Relaxed structures: VSe2

In a sheet of VSe2, every V atom was replaced by Ti, Cr or Ta. Each began in the structure of VSe2, and the atoms and the in-plane lattice relaxed within its symmetry.

A sheet of CrSe2, held on the lattice of VSe2, spin-polarized, relaxed in PBEsol (GPAW):
3
Lattice="3.2697 0 0 -1.6348 2.8316 0 0 0 16.1492" pbc="T T F"
Se 1.635 0.944 6.528
Cr 0 0 8.075
Se 0 1.888 9.621
